Relaxed structures: Ga3Al3P4As2

In Ga3Al3P4As2, one Ga atom in 9 (site 3 of 3) was replaced by Zn or Ge. All runs used one cell of 36 atoms, in which the atoms and the lattice relaxed.

Ga3Al3P4As2 (Cm), relaxed in r2SCAN+D3(BJ)-ATM:
{"group": "Cm", "cell": {"a": 14.475, "b": 3.888, "c": 9.292, "beta": 105.85}, "sites": [["Al", "2a", 0.0527, 0.5, 0.1078], ["Al", "2a", 0.1101, 0.5, 0.7143], ["Al", "2a", 0.3884, 0.5, 0.7781], ["As", "2a", 0.0676, 0, 0.2665], ["As", "2a", 0.1812, 0.5, 0.9846], ["Ga", "2a", 0.2249, 0, 0.4467], ["Ga", "2a", 0.2827, 0, 0.0591], ["Ga", "2a", 0.4411, 0.5, 0.3937], ["P", "2a", 0.0129, 0, 0.6539], ["P", "2a", 0.2371, 0.5, 0.5969], ["P", "2a", 0.347, 0, 0.3218], ["P", "2a", 0.4023, 0, 0.9285]]}

Zn substituting for Ga (site 3 of 3) in Ga3Al3P4As2 (Cm), 1 in 9, relaxed in r2SCAN:
36
Lattice="-2.558 0 9.0024 7.2842 -5.8056 -0.0004 7.2842 5.8056 -0.0004" pbc="T T T"
Ga 3.972 0.031 0.535
Ga 11.256 1.904 0.535
Zn 11.321 -1.935 0.559
Al 7.769 3.87 0.935
Al 7.776 -3.876 0.955
Al 7.776 0.006 0.955
As 7.593 -1.935 2.414
As 0.298 -0.008 2.408
As 7.583 1.943 2.408
P 4.226 -3.879 2.892
P 4.226 0.008 2.892
P 4.215 3.87 2.895
Ga 5.426 -1.935 3.539
Ga 12.702 -0.022 3.55
Ga 5.418 1.957 3.55
Ga 9.441 -1.935 4.03
Ga 2.135 0.005 4.017
Ga 9.42 1.93 4.017
P 1.926 -1.935 5.375
P 9.209 0.002 5.386
P 1.925 1.934 5.386
P 5.785 -1.935 5.879
P -1.486 0.006 5.879
P 5.798 1.929 5.879
Al 7.063 -3.87 6.437
Al 7.063 -0.001 6.437
Al 7.061 3.87 6.425
Al 3.664 -1.935 7.003
Al 10.966 -0.018 7.002
Al 3.682 1.953 7.003
P 3.474 -3.877 8.365
P 3.474 0.006 8.365
P 3.488 3.87 8.356
As 0.119 -1.935 8.861
As 7.379 -0.029 8.856
As 0.095 1.964 8.856

Zn substituting for Ga (site 3 of 3) in Ga3Al3P4As2 (Cm), 1 in 9, relaxed in PBEsol:
36
Lattice="-2.5492 0 8.984 7.2666 -5.7933 0.0017 7.2666 5.7933 0.0017" pbc="T T T"
Ga 3.958 0.034 0.535
Ga 11.225 1.897 0.537
Zn 11.295 -1.931 0.564
Al 7.748 3.862 0.932
Al 7.757 -3.868 0.952
Al 7.757 0.006 0.952
As 7.574 -1.931 2.418
As 0.297 -0.008 2.409
As 7.563 1.939 2.41
P 4.219 -3.871 2.885
P 4.219 0.009 2.885
P 4.206 3.862 2.882
Ga 5.409 -1.931 3.536
Ga 12.667 -0.023 3.55
Ga 5.401 1.954 3.548
Ga 9.422 -1.931 4.024
Ga 2.135 0.005 4.009
Ga 9.401 1.926 4.011
P 1.926 -1.931 5.36
P 9.192 0.001 5.374
P 1.926 1.93 5.372
P 5.772 -1.931 5.869
P -1.481 0.007 5.868
P 5.786 1.924 5.869
Al 7.05 -3.861 6.426
Al 7.05 -0.001 6.426
Al 7.047 3.862 6.412
Al 3.655 -1.931 6.992
Al 10.941 -0.017 6.993
Al 3.674 1.948 6.991
P 3.472 3.862 8.343
P 3.464 -3.869 8.35
P 3.464 0.007 8.35
As 0.126 -1.931 8.843
As 7.373 -0.041 8.843
As 0.107 1.973 8.841

Zn substituting for Ga (site 3 of 3) in Ga3Al3P4As2 (Cm), 1 in 9, relaxed in r2SCAN+D3(BJ)-ATM:
36
Lattice="-2.5479 0 8.9705 7.2581 -5.785 0.0003 7.2581 5.785 0.0003" pbc="T T T"
Ga 3.957 0.032 0.534
Ga 11.215 1.897 0.534
Zn 11.28 -1.928 0.559
Al 7.741 3.857 0.933
Al 7.748 -3.862 0.952
Al 7.748 0.005 0.952
As 7.566 -1.928 2.407
As 0.298 -0.008 2.4
As 7.556 1.936 2.401
P 4.212 -3.865 2.882
P 4.212 0.008 2.882
P 4.201 3.857 2.884
Ga 5.406 -1.928 3.527
Ga 12.656 -0.022 3.539
Ga 5.398 1.95 3.539
Ga 9.407 -1.928 4.017
Ga 2.128 0.005 4.003
Ga 9.386 1.923 4.004
P 1.92 -1.928 5.356
P 9.177 0.002 5.368
P 1.919 1.927 5.367
P 5.765 -1.928 5.859
P -1.48 0.007 5.859
P 5.778 1.922 5.859
Al 7.039 -3.856 6.415
Al 7.039 -0.001 6.415
Al 7.036 3.857 6.403
Al 3.651 -1.928 6.979
Al 10.927 -0.017 6.979
Al 3.669 1.946 6.978
P 3.462 -3.863 8.336
P 3.462 0.006 8.336
P 3.476 3.857 8.326
As 0.12 -1.928 8.83
As 7.355 -0.03 8.825
As 0.097 1.959 8.825

Ge substituting for Ga (site 3 of 3) in Ga3Al3P4As2 (Cm), 1 in 9, relaxed in r2SCAN:
36
Lattice="-2.5304 0 9.0025 7.2632 -5.8512 0.016 7.2632 5.8512 0.016" pbc="T T T"
Ga 3.967 -0.012 0.548
Ge 11.188 -1.95 0.569
Ga 11.231 1.962 0.564
Al 7.744 -3.903 0.989
Al 7.744 0.002 0.989
Al 7.749 3.901 0.998
As 7.592 -1.95 2.418
As 0.314 0.001 2.406
As 7.577 1.949 2.422
P 4.228 -3.901 2.905
P 4.228 0 2.905
P 4.245 3.901 2.959
Ga 5.417 -1.95 3.552
Ga 12.684 0.011 3.585
Ga 5.421 1.939 3.569
Ga 2.138 -0.002 4.029
Ga 9.401 1.952 4.045
Ga 9.405 -1.95 4.065
P 1.935 -1.95 5.385
P 9.201 0.004 5.401
P 1.938 1.946 5.385
P 5.794 -1.95 5.891
P -1.469 0.002 5.888
P 5.794 1.948 5.904
Al 7.052 -3.898 6.429
Al 7.052 -0.002 6.429
Al 7.051 3.901 6.454
Al 3.674 -1.95 7.012
Al 10.936 0.008 7.031
Al 3.673 1.943 7.015
P 3.499 -3.897 8.37
P 3.499 -0.004 8.37
P 3.507 3.901 8.364
As 0.115 1.909 8.837
As 0.132 -1.95 8.869
As 7.378 0.042 8.853

Ge substituting for Ga (site 3 of 3) in Ga3Al3P4As2 (Cm), 1 in 9, relaxed in PBEsol:
36
Lattice="-2.5181 0 8.9824 7.2458 -5.8396 0.0209 7.2458 5.8396 0.0209" pbc="T T T"
Ge 11.154 -1.947 0.577
Ga 3.962 -0.016 0.555
Ga 11.207 1.963 0.575
Al 7.725 -3.895 0.99
Al 7.725 0.002 0.99
Al 7.726 3.893 1.003
As 7.576 -1.947 2.422
As 0.315 0.003 2.407
As 7.561 1.944 2.428
P 4.222 -3.892 2.903
P 4.222 -0.001 2.903
P 4.24 3.893 2.942
Ga 5.405 -1.947 3.553
Ga 12.652 0.013 3.589
Ga 5.406 1.933 3.568
Ga 2.139 -0.003 4.023
Ga 9.385 1.949 4.044
Ga 9.389 -1.947 4.058
P 1.938 -1.947 5.371
P 9.188 0.003 5.389
P 1.943 1.943 5.368
P 5.784 -1.947 5.885
P -1.465 0 5.877
P 5.781 1.947 5.898
Al 7.041 -3.891 6.414
Al 7.041 -0.002 6.414
Al 7.04 3.893 6.44
Al 3.669 -1.947 7.001
Al 10.909 0.007 7.028
Al 3.663 1.939 7.008
P 3.495 -3.888 8.356
P 3.495 -0.005 8.356
P 3.49 3.893 8.358
As 0.136 -1.947 8.847
As 7.374 0.044 8.838
As 0.128 1.902 8.817

Ge substituting for Ga (site 3 of 3) in Ga3Al3P4As2 (Cm), 1 in 9, relaxed in r2SCAN+D3(BJ)-ATM:
36
Lattice="-2.5214 0 8.9701 7.2378 -5.8295 0.0161 7.2378 5.8295 0.0161" pbc="T T T"
Ga 3.954 -0.011 0.546
Ge 11.149 -1.943 0.569
Ga 11.192 1.955 0.562
Al 7.717 -3.888 0.985
Al 7.717 0.002 0.985
Al 7.722 3.886 0.994
As 7.565 -1.943 2.411
As 0.313 0.002 2.398
As 7.551 1.941 2.414
P 4.214 -3.887 2.895
P 4.214 0 2.895
P 4.23 3.886 2.947
Ga 5.398 -1.943 3.54
Ga 12.64 0.012 3.573
Ga 5.402 1.932 3.557
Ga 2.131 -0.002 4.015
Ga 9.369 1.945 4.031
Ga 9.373 -1.943 4.05
P 1.928 -1.943 5.365
P 9.17 0.004 5.381
P 1.932 1.939 5.365
P 5.773 -1.943 5.871
P -1.464 0.002 5.867
P 5.774 1.941 5.883
Al 7.028 -3.883 6.405
Al 7.028 -0.003 6.405
Al 7.027 3.886 6.43
Al 3.661 -1.943 6.987
Al 10.897 0.008 7.006
Al 3.659 1.936 6.99
P 3.486 -3.882 8.34
P 3.486 -0.004 8.34
P 3.491 3.886 8.335
As 0.132 -1.943 8.836
As 7.353 0.04 8.821
As 0.115 1.903 8.805
